Trigonal Ni6ZnGa8 from first principles

The starting structure is a calculated one from the Alexandria database (agm006042438).

Method
We optimised the atoms and lattice with plane-wave r2SCAN in our DFT code, keeping the symmetry. We then ran the hybrid HSE06 (our DFT code) on the result. For comparison we relaxed it with PBEsol (our DFT code) and the machine-learned potential MACE-MPA-0.

Computing times, on virtual CPUs of a shared AMD EPYC server
Method | k-points | One run
r2SCAN (our DFT code) | 6×6×6 | 2.3 min on 1 CPU
r2SCAN (VASP) | 6×6×6 | not given
PBEsol (our DFT code) | 6×6×6 | 80 s on 1 CPU
r2SCAN+rVV10 (our DFT code) | 6×6×6 | 90 s on 8 CPUs
HSE06 (our DFT code) | 6×6×6 | 93 s on 12 CPUs
MACE-MPA-0 | n/a | under 1 s on 1 CPU
One run is the wall time to compute the 15-atom cell from scratch, at fixed geometry with those k-points, plus any analysis of its bands, orbitals and charges, which differs between methods.

The properties listed below are for a state with no moment on Ni. HSE06 tends to make a metal's bands too wide and its moments too large, so a GGA is often nearer to measurement. The density of states is a broadened average over interpolated bands, and can be 20% or more from the value at the Fermi level itself.

Properties
Formation energy (eV/atom): r2SCAN gives −0.404, PBEsol gives −0.427, MACE-MPA-0 gives −0.389
Volume per atom (Å³): r2SCAN gives 13.55, PBEsol gives 13.46, MACE-MPA-0 gives 14.21
Bulk modulus (GPa): PBEsol gives 143, MACE-MPA-0 gives 121
Density of states within 0.4 eV of E_F (states/eV per atom): r2SCAN gives 0.31, HSE06 gives 0.25, PBEsol gives 0.33
Shear modulus (GPa): PBEsol gives 69, MACE-MPA-0 gives 62
Debye temperature from elasticity (K): PBEsol gives 410, MACE-MPA-0 gives 392
Highest phonon at Γ (cm⁻¹): PBEsol gives 279, MACE-MPA-0 gives 252

It has no band gap in r2SCAN. It has none in HSE06 either.

Stability
At 0 K, PBEsol finds no imaginary vibration at the zone centre.

Structure
data_Ni6ZnGa8
_symmetry_space_group_name_H-M 'R-3'
_symmetry_Int_Tables_number 148
_cell_length_a 6.961
_cell_length_b 6.961
_cell_length_c 14.534
_cell_angle_alpha 90
_cell_angle_beta 90
_cell_angle_gamma 120
loop_
_atom_site_label
_atom_site_fract_x
_atom_site_fract_y
_atom_site_fract_z
Ni1 0.0027 0.3329 0.2855
Zn1 0 0 0
Ga1 0 0 0.333
Ga2 0.0023 0.3281 0.1191